Tetragonal Y3ZrIr2Rh2 from first principles

Y3ZrIr2Rh2 was built from Y3ZrRh4 (P4/mmm) by making a 2 + 2 superlattice of Rh and Ir (001) planes.

The geometry is from r2SCAN (VASP, 450 eV cutoff) under symmetry constraints. Single-point runs followed with MS2 (VASP). Values from PBEsol (Quantum ESPRESSO) and the machine-learned potential PET-OMAD-S follow a separate relaxation.

Computing times, on virtual CPUs of a shared Intel Xeon server
Method | k-points | One run
r2SCAN (VASP) | 11×11×3 | not given
r2SCAN (GPAW) | 11×11×3 | 3.7 min on 8 CPUs
PBEsol (Quantum ESPRESSO) | 11×11×3 | not given
MS0 (VASP) | 11×11×3 | not given
MS2 (VASP) | 11×11×3 | not given
PET-OMAD-S | n/a | under 1 s on 1 CPU
One run is the wall time to compute the 8-atom cell from scratch, at fixed geometry with those k-points, plus any analysis of its bands, orbitals and charges, which differs between methods.

The density of states is a broadened average over interpolated bands, and can be 20% or more from the value at the Fermi level itself.

{"space_group": "P4mm (No. 99)", "abc_angstrom": [3.348, 3.348, 13.893], "angles": [90, 90, 90], "sites": [["Y", "1a", 0, 0, 0], ["Y", "1a", 0, 0, 0.2523], ["Y", "1a", 0, 0, 0.7479], ["Zr", "1a", 0, 0, 0.4998], ["Ir", "1b", 0.5, 0.5, 0.1271], ["Rh", "1b", 0.5, 0.5, 0.8705], ["Ir", "1b", 0.5, 0.5, 0.3914], ["Rh", "1b", 0.5, 0.5, 0.611]]}

At 0 K, PET-OMAD-S finds no imaginary vibration in a supercell of 32 atoms.

Property | r2SCAN | PBEsol | PET-OMAD-S | MS2
Formation energy (eV/atom) | −0.915 | −0.795 | −0.803 | n/a
Volume per atom (Å³) | 19.47 | 18.92 | 18.86 | n/a
Bulk modulus (GPa) | n/a | n/a | 131 | n/a
Density of states within 0.4 eV of E_F (states/eV per atom) | 0.49 | 0.53 | n/a | 0.53

It has no band gap in r2SCAN.